Hexagonal Mg2NiAl from first principles

Mg2NiAl was built from Mg2PtAl (P63/mmc) by replacing Pt by Pd, then replacing Pd by Ni.

The geometry is from r2SCAN (our DFT code, 500 eV cutoff) under symmetry constraints. Values from the hybrid HSE06 (our DFT code) and the machine-learned potential MACE-MPA-0 follow a separate relaxation.

Computing times, on virtual CPUs of a shared AMD EPYC server
Method | k-points | One run
r2SCAN (our DFT code) | 9×9×4 | 29 s on 1 CPU
r2SCAN (VASP) | 9×9×4 | not given
r2SCAN (our DFT code, second run) | 9×9×4 | 18 s on 1 CPU
r2SCAN-L (VASP) | 9×9×4 | not given
HSE06 (our DFT code) | 9×9×4 | 40 s on 6 CPUs
MACE-MPA-0 | n/a | under 1 s on 1 CPU
PBEsol+DMFT (w2dynamics) | 10×10×4 | not given
One run is the wall time to compute the 8-atom cell from scratch, at fixed geometry with those k-points, plus any analysis of its bands, orbitals and charges, which differs between methods. DMFT's k-points and times are for primitive cells, which can have fewer atoms, and one run covers its bands and all the iterations of its loop.

The properties listed below are for a state with no moment on Ni. HSE06 tends to make a metal's bands too wide and its moments too large, so a GGA is often nearer to measurement. The density of states is a broadened average over interpolated bands, and can be 20% or more from the value at the Fermi level itself.

The crystal is hexagonal (P63/mmc). Its primitive cell in extended XYZ format, in Å:
8
Lattice="4.254 0 0 -2.127 3.6841 0 0 0 8.4741" pbc="T T T"
Mg 0 2.456 4.93
Mg 2.127 1.228 3.544
Mg 2.127 1.228 0.693
Mg 0 2.456 7.781
Al 0 0 2.119
Al 0 0 6.356
Ni 0 2.456 2.119
Ni 2.127 1.228 6.356

At 0 K, MACE-MPA-0 finds no imaginary vibration in a supercell of 32 atoms.

Property | Method and value
Formation energy (eV/atom) | r2SCAN gives −0.221, HSE06 gives −0.250, MACE-MPA-0 gives −0.231
Volume per atom (Å³) | r2SCAN gives 16.60, HSE06 gives 16.64, MACE-MPA-0 gives 16.75
Bulk modulus (GPa) | MACE-MPA-0 gives 72
Density of states within 0.4 eV of E_F (states/eV per atom) | r2SCAN gives 0.35, HSE06 gives 0.29

It has no band gap in r2SCAN. It has none in HSE06 either. The force field EAM disagrees on the volume per atom, giving 19.04 Å³. Dynamical mean-field theory (PBEsol+DMFT in w2dynamics; U = 8.5 eV and J = 0.93 eV on Ni d) describes the paramagnet at 600 K. Such results depend on U and J. The paramagnet is a Fermi liquid. It has a mass enhancement of 1.1 and no large unscreened d moment.